Relaxed structures: PdAuIn2

Hydrostatic pressure was applied to PdAuIn2. The atoms and the lattice relaxed at each pressure.

PdAuIn2 (P4/mmm), relaxed in vdW-DF3-opt2 (Quantum ESPRESSO):
{"group": "P4/mmm", "cell": {"a": 3.374, "c": 6.628}, "sites": [["Au", "1b", 0, 0, 0.5], ["In", "2h", 0.5, 0.5, 0.2386], ["Pd", "1a", 0, 0, 0]]}

PdAuIn2 (P4/mmm), at 5 GPa, relaxed in r2SCAN (our DFT code) (doubtful):
{"group": "P4/mmm", "cell": {"a": 3.298, "c": 6.594}, "sites": [["Au", "1b", 0, 0, 0.5], ["In", "2h", 0.5, 0.5, 0.2384], ["Pd", "1a", 0, 0, 0]]}

PdAuIn2 (P4/mmm), at 5 GPa, relaxed in PBEsol (our DFT code):
{"group": "P4/mmm", "cell": {"a": 3.264, "c": 6.611}, "sites": [["Au", "1b", 0, 0, 0.5], ["In", "2h", 0.5, 0.5, 0.2384], ["Pd", "1a", 0, 0, 0]]}

PdAuIn2 (P4/mmm), at 5 GPa, relaxed in vdW-DF3-opt2 (Quantum ESPRESSO):
{"group": "P4/mmm", "cell": {"a": 3.324, "c": 6.534}, "sites": [["Au", "1b", 0, 0, 0.5], ["In", "2h", 0.5, 0.5, 0.2389], ["Pd", "1a", 0, 0, 0]]}

PdAuIn2 (P4/mmm), at 5 GPa, relaxed in HSE06 (our DFT code):
{"group": "P4/mmm", "cell": {"a": 3.289, "c": 6.632}, "sites": [["Au", "1b", 0, 0, 0.5], ["In", "2h", 0.5, 0.5, 0.2378], ["Pd", "1a", 0, 0, 0]]}

PdAuIn2 (P4/mmm), at 10 GPa, relaxed in r2SCAN (our DFT code):
{"group": "P4/mmm", "cell": {"a": 3.255, "c": 6.545}, "sites": [["Au", "1b", 0, 0, 0.5], ["In", "2h", 0.5, 0.5, 0.2386], ["Pd", "1a", 0, 0, 0]]}

PdAuIn2 (P4/mmm), at 10 GPa, relaxed in PBEsol (our DFT code):
{"group": "P4/mmm", "cell": {"a": 3.231, "c": 6.534}, "sites": [["Au", "1b", 0, 0, 0.5], ["In", "2h", 0.5, 0.5, 0.2387], ["Pd", "1a", 0, 0, 0]]}

PdAuIn2 (P4/mmm), at 10 GPa, relaxed in vdW-DF3-opt2 (Quantum ESPRESSO):
{"group": "P4/mmm", "cell": {"a": 3.256, "c": 6.564}, "sites": [["Au", "1b", 0, 0, 0.5], ["In", "2h", 0.5, 0.5, 0.2387], ["Pd", "1a", 0, 0, 0]]}

PdAuIn2 (P4/mmm), at 10 GPa, relaxed in HSE06 (our DFT code):
{"group": "P4/mmm", "cell": {"a": 3.253, "c": 6.554}, "sites": [["Au", "1b", 0, 0, 0.5], ["In", "2h", 0.5, 0.5, 0.2381], ["Pd", "1a", 0, 0, 0]]}

PdAuIn2 (P4/mmm), at 15 GPa, relaxed in r2SCAN (our DFT code):
{"group": "P4/mmm", "cell": {"a": 3.224, "c": 6.485}, "sites": [["Au", "1b", 0, 0, 0.5], ["In", "2h", 0.5, 0.5, 0.2387], ["Pd", "1a", 0, 0, 0]]}

PdAuIn2 (P4/mmm), at 15 GPa, relaxed in PBEsol (our DFT code):
{"group": "P4/mmm", "cell": {"a": 3.203, "c": 6.468}, "sites": [["Au", "1b", 0, 0, 0.5], ["In", "2h", 0.5, 0.5, 0.2389], ["Pd", "1a", 0, 0, 0]]}

PdAuIn2 (P4/mmm), at 15 GPa, relaxed in vdW-DF3-opt2 (Quantum ESPRESSO):
{"group": "P4/mmm", "cell": {"a": 3.221, "c": 6.512}, "sites": [["Au", "1b", 0, 0, 0.5], ["In", "2h", 0.5, 0.5, 0.2389], ["Pd", "1a", 0, 0, 0]]}

PdAuIn2 (P4/mmm), at 15 GPa, relaxed in HSE06 (our DFT code):
{"group": "P4/mmm", "cell": {"a": 3.222, "c": 6.486}, "sites": [["Au", "1b", 0, 0, 0.5], ["In", "2h", 0.5, 0.5, 0.2383], ["Pd", "1a", 0, 0, 0]]}
